Relaxed structures: BaSrCa2Cu

In BaSrCa2Cu, every Cu atom was replaced by Li or Zn. Each began in the structure of BaSrCa2Cu, and the atoms and the lattice relaxed within its symmetry.

BaSrCa2Cu (P4/mmm), relaxed in r2SCAN (our DFT code):
{"group": "P4/mmm", "cell": {"a": 5.904, "c": 6.068}, "sites": [["Ba", "1a", 0, 0, 0], ["Ca", "2e", 0, 0.5, 0.5], ["Cu", "1d", 0.5, 0.5, 0.5], ["Sr", "1c", 0.5, 0.5, 0]]}

BaSrCa2Cu (P4/mmm), relaxed in PBEsol (our DFT code):
{"group": "P4/mmm", "cell": {"a": 5.799, "c": 5.95}, "sites": [["Ba", "1a", 0, 0, 0], ["Ca", "2e", 0, 0.5, 0.5], ["Cu", "1d", 0.5, 0.5, 0.5], ["Sr", "1c", 0.5, 0.5, 0]]}

BaSrCa2Cu (P4/mmm), relaxed in PBEsol+D3(BJ) (VASP):
{"group": "P4/mmm", "cell": {"a": 5.689, "c": 5.849}, "sites": [["Ba", "1a", 0, 0, 0], ["Ca", "2e", 0, 0.5, 0.5], ["Cu", "1d", 0.5, 0.5, 0.5], ["Sr", "1c", 0.5, 0.5, 0]]}

BaSrCa2Cu (P4/mmm), relaxed in rMS-RPBEl (VASP):
{"group": "P4/mmm", "cell": {"a": 6.009, "c": 6.178}, "sites": [["Ba", "1a", 0, 0, 0], ["Ca", "2e", 0, 0.5, 0.5], ["Cu", "1d", 0.5, 0.5, 0.5], ["Sr", "1c", 0.5, 0.5, 0]]}

BaSrCa2Cu (P4/mmm), relaxed in r2SCAN+SOC (our DFT code):
{"group": "P4/mmm", "cell": {"a": 5.904, "c": 6.064}, "sites": [["Ba", "1a", 0, 0, 0], ["Ca", "2e", 0, 0.5, 0.5], ["Cu", "1d", 0.5, 0.5, 0.5], ["Sr", "1c", 0.5, 0.5, 0]]}

BaSrCa2Li (P4/mmm), relaxed in PBEsol (our DFT code):
{"group": "P4/mmm", "cell": {"a": 6.078, "c": 6.124}, "sites": [["Ba", "1a", 0, 0, 0], ["Ca", "2e", 0, 0.5, 0.5], ["Li", "1d", 0.5, 0.5, 0.5], ["Sr", "1c", 0.5, 0.5, 0]]}

BaSrCa2Li (P4/mmm), relaxed in PBEsol+D3(BJ) (VASP):
{"group": "P4/mmm", "cell": {"a": 5.965, "c": 5.991}, "sites": [["Ba", "1a", 0, 0, 0], ["Ca", "2e", 0, 0.5, 0.5], ["Li", "1d", 0.5, 0.5, 0.5], ["Sr", "1c", 0.5, 0.5, 0]]}

BaSrCa2Li (P4/mmm), relaxed in rMS-RPBEl (VASP):
{"group": "P4/mmm", "cell": {"a": 6.323, "c": 6.357}, "sites": [["Ba", "1a", 0, 0, 0], ["Ca", "2e", 0, 0.5, 0.5], ["Li", "1d", 0.5, 0.5, 0.5], ["Sr", "1c", 0.5, 0.5, 0]]}

BaSrCa2Li (P4/mmm), relaxed in r2SCAN+SOC (our DFT code):
{"group": "P4/mmm", "cell": {"a": 6.204, "c": 6.267}, "sites": [["Ba", "1a", 0, 0, 0], ["Ca", "2e", 0, 0.5, 0.5], ["Li", "1d", 0.5, 0.5, 0.5], ["Sr", "1c", 0.5, 0.5, 0]]}

BaSrCa2Zn (P4/mmm), relaxed in PBEsol (our DFT code):
{"group": "P4/mmm", "cell": {"a": 5.913, "c": 6.087}, "sites": [["Ba", "1a", 0, 0, 0], ["Ca", "2e", 0, 0.5, 0.5], ["Sr", "1c", 0.5, 0.5, 0], ["Zn", "1d", 0.5, 0.5, 0.5]]}

BaSrCa2Zn (P4/mmm), relaxed in PBEsol+D3(BJ) (VASP):
{"group": "P4/mmm", "cell": {"a": 5.808, "c": 5.979}, "sites": [["Ba", "1a", 0, 0, 0], ["Ca", "2e", 0, 0.5, 0.5], ["Sr", "1c", 0.5, 0.5, 0], ["Zn", "1d", 0.5, 0.5, 0.5]]}

BaSrCa2Zn (P4/mmm), relaxed in rMS-RPBEl (VASP):
{"group": "P4/mmm", "cell": {"a": 6.119, "c": 6.345}, "sites": [["Ba", "1a", 0, 0, 0], ["Ca", "2e", 0, 0.5, 0.5], ["Sr", "1c", 0.5, 0.5, 0], ["Zn", "1d", 0.5, 0.5, 0.5]]}

BaSrCa2Zn (P4/mmm), relaxed in r2SCAN+SOC (our DFT code):
{"group": "P4/mmm", "cell": {"a": 5.998, "c": 6.255}, "sites": [["Ba", "1a", 0, 0, 0], ["Ca", "2e", 0, 0.5, 0.5], ["Sr", "1c", 0.5, 0.5, 0], ["Zn", "1d", 0.5, 0.5, 0.5]]}

BaSrCa2Li (P4/mmm), held on the lattice of BaSrCa2Cu, relaxed in r2SCAN (our DFT code):
{"group": "P4/mmm", "cell": {"a": 5.904, "c": 6.068}, "sites": [["Ba", "1a", 0, 0, 0], ["Ca", "2e", 0, 0.5, 0.5], ["Li", "1d", 0.5, 0.5, 0.5], ["Sr", "1c", 0.5, 0.5, 0]]}

BaSrCa2Li (P4/mmm), held on the lattice of BaSrCa2Cu, relaxed in PBEsol (our DFT code):
{"group": "P4/mmm", "cell": {"a": 5.799, "c": 5.95}, "sites": [["Ba", "1a", 0, 0, 0], ["Ca", "2e", 0, 0.5, 0.5], ["Li", "1d", 0.5, 0.5, 0.5], ["Sr", "1c", 0.5, 0.5, 0]]}

BaSrCa2Li (P4/mmm), held on the lattice of BaSrCa2Cu, relaxed in PBEsol+D3(BJ) (VASP):
{"group": "P4/mmm", "cell": {"a": 5.69, "c": 5.849}, "sites": [["Ba", "1a", 0, 0, 0], ["Ca", "2e", 0, 0.5, 0.5], ["Li", "1d", 0.5, 0.5, 0.5], ["Sr", "1c", 0.5, 0.5, 0]]}

BaSrCa2Li (P4/mmm), held on the lattice of BaSrCa2Cu, relaxed in rMS-RPBEl (VASP):
{"group": "P4/mmm", "cell": {"a": 6.01, "c": 6.177}, "sites": [["Ba", "1a", 0, 0, 0], ["Ca", "2e", 0, 0.5, 0.5], ["Li", "1d", 0.5, 0.5, 0.5], ["Sr", "1c", 0.5, 0.5, 0]]}

BaSrCa2Li (P4/mmm), held on the lattice of BaSrCa2Cu, relaxed in r2SCAN+SOC (our DFT code):
{"group": "P4/mmm", "cell": {"a": 5.904, "c": 6.064}, "sites": [["Ba", "1a", 0, 0, 0], ["Ca", "2e", 0, 0.5, 0.5], ["Li", "1d", 0.5, 0.5, 0.5], ["Sr", "1c", 0.5, 0.5, 0]]}
